Computed properties of Sc2Sb2S3Te3 (C2/m)

This crystal was built from Bi2Sb2S3Te3 (C2/m; itself made from Bi2Te3 by substitution) by replacing Bi by Sc.

How was it computed?
Our DFT code relaxed the cell in PBE+D3(BJ), with our DFT code's soft PAW datasets, plane waves to 420 eV, Gaussian smearing of 0.02 eV. That geometry also served for the hybrid HSE06 (VASP) and r2SCAN+rVV10 (VASP).

Computing times, on virtual CPUs of a shared Intel Xeon (Granite Rapids) server
Method | k-points | One run
PBE+D3(BJ) (our DFT code) | 6×4×6 | 2.1 min on 1 CPU
r2SCAN+rVV10 (VASP) | 6×4×6 | not given
HSE06 (VASP) | 3×2×3 | not given
One run is the wall time to compute the 10-atom cell from scratch, at fixed geometry with those k-points, plus any analysis of its bands, orbitals and charges, which differs between methods.

The HSE06 k-mesh misses a band edge, which was reached by a step of 0.46 eV along the PBE+D3(BJ) bands. Spin-orbit coupling is left out of the properties listed below, though the crystal holds Te. The formation energy's elemental references include the S8 molecule.

What does the calculation predict?
Property | Method and value
Band gap (eV) | PBE+D3(BJ) gives 0.18, HSE06 gives 0.79, r2SCAN+rVV10 gives 0.40
Formation energy (eV/atom) | PBE+D3(BJ) gives −0.869
Volume per atom (Å³) | PBE+D3(BJ) gives 26.02
Bulk modulus (GPa) | PBE+D3(BJ) gives 34

The PBE+D3(BJ) gap is so narrow that the bands may be crossed or inverted.

What is known of its stability?
At 0 K, PBE+D3(BJ) finds no imaginary vibration at the zone centre.

Where are the atoms?
The crystal is monoclinic (C2/m). Its primitive cell in extended XYZ format, in Å:
10
Lattice="0 3.9204 0 -0.7704 0 6.8919 9.6241 -1.9602 0.0439" pbc="T T T"
S 0 0 0
S 6.3 0 0.645
S 2.554 1.96 6.291
Sb 7.319 1.96 2.077
Sb 1.535 0 4.859
Te 3.138 0 2.474
Te -0.385 1.96 3.446
Te 5.715 1.96 4.461
Sc 1.488 1.96 1.155
Sc 7.366 0 5.781